Triclinic B6As3PSb2 from first principles

B6As3PSb2 was derived from B3As2Sb (Imm2; itself made from BAs by substitution) by replacing 25% of the As by P in an ordered pattern.

How was it computed?
The geometry is from r2SCAN (our DFT code, 500 eV cutoff). Single-point runs followed with the hybrid HSE06 (our DFT code). Values from PBEsol (our DFT code) follow a separate relaxation.

Computing times, on virtual CPUs of a shared AMD EPYC server
Method | k-points | One run
r2SCAN (our DFT code) | 5×5×5 | 2.1 min on 1 CPU
PBEsol (our DFT code) | 5×5×5 | 77 s on 1 CPU
r2SCAN+D3(BJ)-ATM (our DFT code) | 5×5×5 | 1.7 min on 1 CPU
HSE06 (our DFT code) | 3×3×3 | 71 s on 1 CPU
RPA@r2SCAN (VASP) | n/a | not given
One run is the wall time to compute the 12-atom cell from scratch, at fixed geometry with those k-points, plus any analysis of its bands, orbitals and charges, which differs between methods. The RPA's time for a cell covers about twenty starts of its program, on the primitive cell and several k-meshes, which count as one run.

Spin-orbit coupling is left out of the properties listed below, though the crystal holds Sb. The formation energy's elemental references include orthorhombic P.

Where are the atoms?
The crystal is triclinic, P1 (No. 1), with a = 5.995 Å, b = 5.996 Å, c = 6.000 Å, α = 99.7°, β = 99.7°, γ = 119.9°. Its sites are B (0.822, 0.468, 0.373), (0.304, 0.951, 0.855), (0.609, 0.611, 0.891), (0.113, 0.099, 0.393), (0.445, 0.810, 0.371), (0.956, 0.309, 0.869); P (0.170, 0.832, 0.499); As (0.669, 0.333, 0.999), (0.330, 0.671, 0.998), (0.833, 0.169, 0.500); Sb (0.000, 0.998, 0.001), (0.499, 0.499, 0.501).

What does the calculation predict?
Property | r2SCAN | HSE06 | PBEsol
Band gap (eV) | 0.91 | 1.36 | 0.66
Formation energy (eV/atom) | 0.022 | n/a | 0.074
Volume per atom (Å³) | 14.67 | n/a | 14.49
Mean static permittivity | 10.2 | n/a | n/a
Bulk modulus (GPa) | n/a | n/a | 131

In r2SCAN the gap is indirect; the valence edge is mainly B p. The cohesive energies that follow leave out zero-point motion and spin-orbit coupling. Auxiliary-field quantum Monte Carlo (AFQMC, in our DFT code with VASP) gives a cohesive energy of 4.52 ± 0.07 eV/atom at the r2SCAN geometry, while PBEsol gives 4.95, r2SCAN gives 4.48, Hartree-Fock gives 2.63 and the RPA on Hartree-Fock's orbitals gives 4.15.

What is known of its stability?
At 0 K, r2SCAN finds no imaginary vibration at the zone centre. In r2SCAN it is unstable against its elements. The RPA's numerical error is about 5 meV per atom in a crystal with a clear gap and 15 in one without, or at times three times that, so it doesn't resolve smaller differences. In RPA@r2SCAN (VASP), at the r2SCAN geometry, this crystal's formation energy from the elements is −0.036 eV/atom, and its energy of mixing from B3As2Sb and B3P2Sb in the Imm2 structure is 4.1 meV/atom.